Relaxed structures: HgN3

Hydrostatic pressure was applied to HgN3. The atoms and the lattice relaxed at each pressure.

HgN3 (P21/c), at 0.5 GPa, relaxed in HSE06+D3 (VASP):
{"group": "P2_1/c", "cell": {"a": 3.685, "b": 12.495, "c": 6.245, "beta": 110.77}, "sites": [["Hg", "4e", 0.0932, 0.0397, 0.2016], ["N", "4e", 0.2485, 0.1012, 0.5478], ["N", "4e", 0.3821, 0.1894, 0.5914], ["N", "4e", 0.4849, 0.7273, 0.3571]]}

HgN3 (P21/c), at 0.5 GPa, relaxed in rev-vdW-DF2 (VASP):
{"group": "P2_1/c", "cell": {"a": 3.534, "b": 12.493, "c": 6.228, "beta": 110.05}, "sites": [["Hg", "4e", 0.0976, 0.039, 0.2042], ["N", "4e", 0.2467, 0.1008, 0.5556], ["N", "4e", 0.3891, 0.1896, 0.5989], ["N", "4e", 0.4679, 0.7263, 0.3486]]}

HgN3 (P21/c), at 0.5 GPa, relaxed in r2SCAN+D3(BJ) (VASP):
{"group": "P2_1/c", "cell": {"a": 3.467, "b": 12.518, "c": 6.22, "beta": 110.41}, "sites": [["Hg", "4e", 0.0927, 0.0397, 0.2017], ["N", "4e", 0.238, 0.1019, 0.5499], ["N", "4e", 0.3844, 0.1899, 0.5933], ["N", "4e", 0.4698, 0.7267, 0.3545]]}

HgN3 (P21/c), at 1 GPa, relaxed in HSE06+D3 (VASP):
{"group": "P2_1/c", "cell": {"a": 3.625, "b": 12.455, "c": 6.221, "beta": 110.59}, "sites": [["Hg", "4e", 0.0923, 0.0398, 0.2017], ["N", "4e", 0.2467, 0.1014, 0.5489], ["N", "4e", 0.3845, 0.1896, 0.5932], ["N", "4e", 0.4784, 0.727, 0.3548]]}

HgN3 (P21/c), at 1 GPa, relaxed in rev-vdW-DF2 (VASP):
{"group": "P2_1/c", "cell": {"a": 3.484, "b": 12.462, "c": 6.207, "beta": 109.98}, "sites": [["Hg", "4e", 0.0968, 0.0394, 0.2041], ["N", "4e", 0.244, 0.1011, 0.5565], ["N", "4e", 0.3906, 0.1897, 0.6011], ["N", "4e", 0.4623, 0.7263, 0.3453]]}

HgN3 (P21/c), at 1 GPa, relaxed in r2SCAN+D3(BJ) (VASP):
{"group": "P2_1/c", "cell": {"a": 3.428, "b": 12.486, "c": 6.201, "beta": 110.46}, "sites": [["Hg", "4e", 0.0914, 0.0398, 0.202], ["N", "4e", 0.2356, 0.1019, 0.5514], ["N", "4e", 0.3852, 0.1899, 0.5959], ["N", "4e", 0.4658, 0.7266, 0.351]]}

HgN3 (P21/c), at 1.5 GPa, relaxed in HSE06+D3 (VASP):
{"group": "P2_1/c", "cell": {"a": 3.569, "b": 12.427, "c": 6.199, "beta": 110.51}, "sites": [["Hg", "4e", 0.0903, 0.0397, 0.2021], ["N", "4e", 0.2436, 0.1014, 0.5503], ["N", "4e", 0.3851, 0.1896, 0.5955], ["N", "4e", 0.4742, 0.7271, 0.3519]]}

HgN3 (P21/c), at 1.5 GPa, relaxed in rev-vdW-DF2 (VASP):
{"group": "P2_1/c", "cell": {"a": 3.442, "b": 12.434, "c": 6.187, "beta": 109.94}, "sites": [["Hg", "4e", 0.0963, 0.0398, 0.2041], ["N", "4e", 0.2419, 0.1013, 0.5574], ["N", "4e", 0.3919, 0.1898, 0.6032], ["N", "4e", 0.4576, 0.7263, 0.3421]]}

HgN3 (P21/c), at 1.5 GPa, relaxed in r2SCAN+D3(BJ) (VASP):
{"group": "P2_1/c", "cell": {"a": 3.394, "b": 12.454, "c": 6.182, "beta": 110.49}, "sites": [["Hg", "4e", 0.0904, 0.04, 0.2022], ["N", "4e", 0.2339, 0.102, 0.5527], ["N", "4e", 0.3863, 0.19, 0.5982], ["N", "4e", 0.462, 0.7265, 0.3479]]}

HgN3 (P21/c), at 2 GPa, relaxed in HSE06+D3 (VASP) (doubtful: two programs disagree under rev-vdW-DF2):
{"group": "P2_1/c", "cell": {"a": 3.523, "b": 12.384, "c": 6.177, "beta": 110.42}, "sites": [["Hg", "4e", 0.0892, 0.0395, 0.2025], ["N", "4e", 0.2421, 0.1014, 0.552], ["N", "4e", 0.3868, 0.1896, 0.598], ["N", "4e", 0.4693, 0.7271, 0.3486]]}

HgN3 (P21/c), at 2 GPa, relaxed in rev-vdW-DF2 (VASP) (doubtful: two programs disagree under rev-vdW-DF2):
{"group": "P2_1/c", "cell": {"a": 3.407, "b": 12.407, "c": 6.168, "beta": 109.9}, "sites": [["Hg", "4e", 0.096, 0.0402, 0.204], ["N", "4e", 0.2404, 0.1015, 0.5584], ["N", "4e", 0.3933, 0.1899, 0.6053], ["N", "4e", 0.4533, 0.7262, 0.339]]}

HgN3 (P21/c), at 2 GPa, relaxed in r2SCAN+D3(BJ) (VASP) (doubtful: two programs disagree under rev-vdW-DF2):
{"group": "P2_1/c", "cell": {"a": 3.365, "b": 12.419, "c": 6.164, "beta": 110.5}, "sites": [["Hg", "4e", 0.0897, 0.0402, 0.2023], ["N", "4e", 0.2328, 0.102, 0.5541], ["N", "4e", 0.3876, 0.19, 0.6006], ["N", "4e", 0.4582, 0.7264, 0.3446]]}
